Pd2GeSi2 (I4/mmm)

Pd2GeSi2 was modelled from Ni2GeSi2 (I4/mmm; itself made from HfNi2Si2 by substitution) by replacing Ni by Pd.

Structure relaxed by PBEsol in a DFT program. Relaxed separately: the machine-learned potential MACE-MPA-0.

Computing times, on virtual CPUs of a shared Intel Xeon (Granite Rapids) server
Method | k-points | One run
PBEsol | 10×10×10 | 33 s on 1 CPU
r2SCAN | 10×10×10 | 58 s on 1 CPU
MACE-MPA-0 | n/a | under 1 s on 1 CPU
One run is the wall time to compute the 5-atom cell from scratch, at fixed geometry with those k-points, plus any analysis of its bands, orbitals and charges, which differs between methods.

A machine-learned potential finds that this structure, once disturbed, distorts and gains at least 37 meV per atom. The density of states is a broadened average over interpolated bands, and can be 20% or more from the value at the Fermi level itself.

Method | Formation energy (eV/atom) | Volume per atom (Å³) | Bulk modulus (GPa) | Density of states at E_F (states/eV per atom)
PBEsol | −0.286 | 16.02 | n/a | 0.32
MACE-MPA-0 | −0.246 | 16.55 | 115 | n/a

It has no band gap in PBEsol.

At 0 K, MACE-MPA-0 finds it unstable, with imaginary vibration at the zone centre (down to 33i cm⁻¹).

The crystal is tetragonal, I4/mmm (No. 139), with a = 3.958 Å, c = 10.226 Å. Its sites are Si 4e (0, 0, 0.3886); Pd 4d (0, 1/2, 1/4); Ge 2a (0, 0, 0).